Relaxed structures: Pb5SnS4Se2

In Pb5SnS4Se2, every Pb atom was replaced by Ge or Cd. Each began in the structure of Pb5SnS4Se2, and the atoms and the lattice relaxed within its symmetry.

Pb5SnS4Se2 (P-3m1), relaxed in SOGGA (VASP):
{"group": "P-3m1", "cell": {"a": 4.176, "c": 20.48}, "sites": [["Pb", "1b", 0, 0, 0.5], ["Pb", "2d", "1/3", "2/3", 0.1591], ["Pb", "2d", "1/3", "2/3", 0.677], ["S", "2c", 0, 0, 0.241], ["S", "2d", "1/3", "2/3", 0.9234], ["Se", "2d", "1/3", "2/3", 0.4115], ["Sn", "1a", 0, 0, 0]]}

Pb5SnS4Se2 (P-3m1), relaxed in HSE06 (our DFT code):
{"group": "P-3m1", "cell": {"a": 4.25, "c": 20.827}, "sites": [["Pb", "1b", 0, 0, 0.5], ["Pb", "2d", "1/3", "2/3", 0.16], ["Pb", "2d", "1/3", "2/3", 0.676], ["S", "2c", 0, 0, 0.2421], ["S", "2d", "1/3", "2/3", 0.9224], ["Se", "2d", "1/3", "2/3", 0.4121], ["Sn", "1a", 0, 0, 0]]}

Pb5SnS4Se2 (P-3m1), relaxed in HISS (our DFT code):
{"group": "P-3m1", "cell": {"a": 4.237, "c": 20.766}, "sites": [["Pb", "1b", 0, 0, 0.5], ["Pb", "2d", "1/3", "2/3", 0.1602], ["Pb", "2d", "1/3", "2/3", 0.6759], ["S", "2c", 0, 0, 0.2423], ["S", "2d", "1/3", "2/3", 0.9222], ["Se", "2d", "1/3", "2/3", 0.4121], ["Sn", "1a", 0, 0, 0]]}

Ge5SnS4Se2 (P-3m1), unstable to distortion according to a learned potential, relaxed in PBEsol (our DFT code):
{"group": "P-3m1", "cell": {"a": 3.871, "c": 19.023}, "sites": [["Ge", "1b", 0, 0, 0.5], ["Ge", "2d", "1/3", "2/3", 0.1711], ["Ge", "2d", "1/3", "2/3", 0.6718], ["S", "2c", 0, 0, 0.2497], ["S", "2d", "1/3", "2/3", 0.9077], ["Se", "2d", "1/3", "2/3", 0.414], ["Sn", "1a", 0, 0, 0]]}

Ge5SnS4Se2 (P-3m1), unstable to distortion according to a learned potential, relaxed in HSE06 (our DFT code):
{"group": "P-3m1", "cell": {"a": 3.906, "c": 19.191}, "sites": [["Ge", "1b", 0, 0, 0.5], ["Ge", "2d", "1/3", "2/3", 0.171], ["Ge", "2d", "1/3", "2/3", 0.6713], ["S", "2c", 0, 0, 0.2498], ["S", "2d", "1/3", "2/3", 0.9082], ["Se", "2d", "1/3", "2/3", 0.4143], ["Sn", "1a", 0, 0, 0]]}

Ge5SnS4Se2 (P-3m1), unstable to distortion according to a learned potential, relaxed in HISS (our DFT code):
{"group": "P-3m1", "cell": {"a": 3.935, "c": 19.301}, "sites": [["Ge", "1b", 0, 0, 0.5], ["Ge", "2d", "1/3", "2/3", 0.171], ["Ge", "2d", "1/3", "2/3", 0.671], ["S", "2c", 0, 0, 0.2498], ["S", "2d", "1/3", "2/3", 0.9084], ["Se", "2d", "1/3", "2/3", 0.4147], ["Sn", "1a", 0, 0, 0]]}

Cd5SnS4Se2 (P-3m1), relaxed in PBEsol (our DFT code):
{"group": "P-3m1", "cell": {"a": 3.916, "c": 19.112}, "sites": [["Cd", "1b", 0, 0, 0.5], ["Cd", "2d", "1/3", "2/3", 0.1696], ["Cd", "2d", "1/3", "2/3", 0.6716], ["S", "2c", 0, 0, 0.2465], ["S", "2d", "1/3", "2/3", 0.9112], ["Se", "2d", "1/3", "2/3", 0.4134], ["Sn", "1a", 0, 0, 0]]}

Cd5SnS4Se2 (P-3m1), relaxed in SOGGA (VASP):
{"group": "P-3m1", "cell": {"a": 3.902, "c": 19.031}, "sites": [["Cd", "1b", 0, 0, 0.5], ["Cd", "2d", "1/3", "2/3", 0.1693], ["Cd", "2d", "1/3", "2/3", 0.6719], ["S", "2c", 0, 0, 0.2463], ["S", "2d", "1/3", "2/3", 0.9116], ["Se", "2d", "1/3", "2/3", 0.4133], ["Sn", "1a", 0, 0, 0]]}

Cd5SnS4Se2 (P-3m1), relaxed in r2SCAN+rVV10 (our DFT code):
{"group": "P-3m1", "cell": {"a": 3.938, "c": 19.235}, "sites": [["Cd", "1b", 0, 0, 0.5], ["Cd", "2d", "1/3", "2/3", 0.1695], ["Cd", "2d", "1/3", "2/3", 0.6715], ["S", "2c", 0, 0, 0.2476], ["S", "2d", "1/3", "2/3", 0.9105], ["Se", "2d", "1/3", "2/3", 0.4138], ["Sn", "1a", 0, 0, 0]]}

Cd5SnS4Se2 (P-3m1), relaxed in HSE06 (our DFT code):
{"group": "P-3m1", "cell": {"a": 3.957, "c": 19.337}, "sites": [["Cd", "1b", 0, 0, 0.5], ["Cd", "2d", "1/3", "2/3", 0.1693], ["Cd", "2d", "1/3", "2/3", 0.6716], ["S", "2c", 0, 0, 0.2475], ["S", "2d", "1/3", "2/3", 0.9105], ["Se", "2d", "1/3", "2/3", 0.4138], ["Sn", "1a", 0, 0, 0]]}

Cd5SnS4Se2 (P-3m1), relaxed in HISS (our DFT code):
{"group": "P-3m1", "cell": {"a": 3.942, "c": 19.292}, "sites": [["Cd", "1b", 0, 0, 0.5], ["Cd", "2d", "1/3", "2/3", 0.1695], ["Cd", "2d", "1/3", "2/3", 0.6714], ["S", "2c", 0, 0, 0.248], ["S", "2d", "1/3", "2/3", 0.9101], ["Se", "2d", "1/3", "2/3", 0.414], ["Sn", "1a", 0, 0, 0]]}

Cd5SnS4Se2 (P-3m1), held on the lattice of Pb5SnS4Se2, relaxed in r2SCAN (our DFT code):
{"group": "P-3m1", "cell": {"a": 4.253, "c": 20.85}, "sites": [["Cd", "1b", 0, 0, 0.5], ["Cd", "2d", "1/3", "2/3", 0.1694], ["Cd", "2d", "1/3", "2/3", 0.6711], ["S", "2c", 0, 0, 0.2481], ["S", "2d", "1/3", "2/3", 0.9098], ["Se", "2d", "1/3", "2/3", 0.414], ["Sn", "1a", 0, 0, 0]]}

Cd5SnS4Se2 (P-3m1), held on the lattice of Pb5SnS4Se2, relaxed in PBEsol (our DFT code):
{"group": "P-3m1", "cell": {"a": 4.198, "c": 20.592}, "sites": [["Cd", "1b", 0, 0, 0.5], ["Cd", "2d", "1/3", "2/3", 0.169], ["Cd", "2d", "1/3", "2/3", 0.6715], ["S", "2c", 0, 0, 0.2471], ["S", "2d", "1/3", "2/3", 0.9104], ["Se", "2d", "1/3", "2/3", 0.4136], ["Sn", "1a", 0, 0, 0]]}

Cd5SnS4Se2 (P-3m1), held on the lattice of Pb5SnS4Se2, relaxed in HSE06 (our DFT code):
{"group": "P-3m1", "cell": {"a": 4.249, "c": 20.828}, "sites": [["Cd", "1b", 0, 0, 0.5], ["Cd", "2d", "1/3", "2/3", 0.1689], ["Cd", "2d", "1/3", "2/3", 0.6713], ["S", "2c", 0, 0, 0.248], ["S", "2d", "1/3", "2/3", 0.91], ["Se", "2d", "1/3", "2/3", 0.4141], ["Sn", "1a", 0, 0, 0]]}

Cd5SnS4Se2 (P-3m1), held on the lattice of Pb5SnS4Se2, relaxed in HISS (our DFT code):
{"group": "P-3m1", "cell": {"a": 4.237, "c": 20.765}, "sites": [["Cd", "1b", 0, 0, 0.5], ["Cd", "2d", "1/3", "2/3", 0.1692], ["Cd", "2d", "1/3", "2/3", 0.6712], ["S", "2c", 0, 0, 0.2485], ["S", "2d", "1/3", "2/3", 0.9094], ["Se", "2d", "1/3", "2/3", 0.4142], ["Sn", "1a", 0, 0, 0]]}
